Mg2Y6Ga3Si (I4mm)

This crystal was built from MgY3Ga2 (P4/mmm) by replacing 25% of the Ga by Si in an ordered pattern.

The geometry is from r2SCAN (our DFT code, 500 eV cutoff) under symmetry constraints. Values from PBEsol (our DFT code), the machine-learned potential PET-OMAD-S and MS-B86bl (VASP) follow a separate relaxation.

Computing times, on virtual CPUs of a shared AMD EPYC server
Method | k-points | One run
r2SCAN (our DFT code) | 6×6×6 | 88 s on 1 CPU
PBEsol (our DFT code) | 6×6×6 | 61 s on 1 CPU
r2SCAN+D3(BJ)-ATM (our DFT code) | 6×6×6 | 61 s on 1 CPU
MS-B86bl (VASP) | 6×6×6 | not given
PET-OMAD-S | n/a | under 1 s on 1 CPU
One run is the wall time to compute the 12-atom cell from scratch, at fixed geometry with those k-points, plus any analysis of its bands, orbitals and charges, which differs between methods.

MS-B86bl is a meta-GGA “made simple”, meant for molecules on metals. The density of states is a broadened average over interpolated bands, and can be 20% or more from the value at the Fermi level itself.

{"space_group": "I4mm (No. 107)", "abc_angstrom": [5.138, 5.138, 21.773], "angles": [90, 90, 90], "sites": [["Mg", "2a", 0, 0, 0.2507], ["Mg", "2a", 0, 0, 0.7499], ["Si", "2a", 0, 0, 0.0826], ["Ga", "2a", 0, 0, 0.5831], ["Ga", "2a", 0, 0, 0.4172], ["Ga", "2a", 0, 0, 0.915], ["Y", "4b", 0, 0.5, 0.0012], ["Y", "4b", 0, 0.5, 0.1595], ["Y", "4b", 0, 0.5, 0.34]]}

Property | r2SCAN | PBEsol | PET-OMAD-S | MS-B86bl
Formation energy (eV/atom) | −0.471 | −0.454 | −0.467 | −0.439
Volume per atom (Å³) | 23.95 | 23.11 | 23.12 | 24.19
Bulk modulus (GPa) | n/a | 61 | 57 | n/a
Density of states within 0.4 eV of E_F (states/eV per atom) | 0.60 | 0.67 | n/a | 0.65
Shear modulus (GPa) | n/a | 29 | 26 | n/a
Debye temperature from elasticity (K) | n/a | 282 | 268 | n/a

It has no band gap in r2SCAN, and the states at the Fermi level are mainly Y d.

At 0 K, r2SCAN finds no imaginary vibration at the zone centre.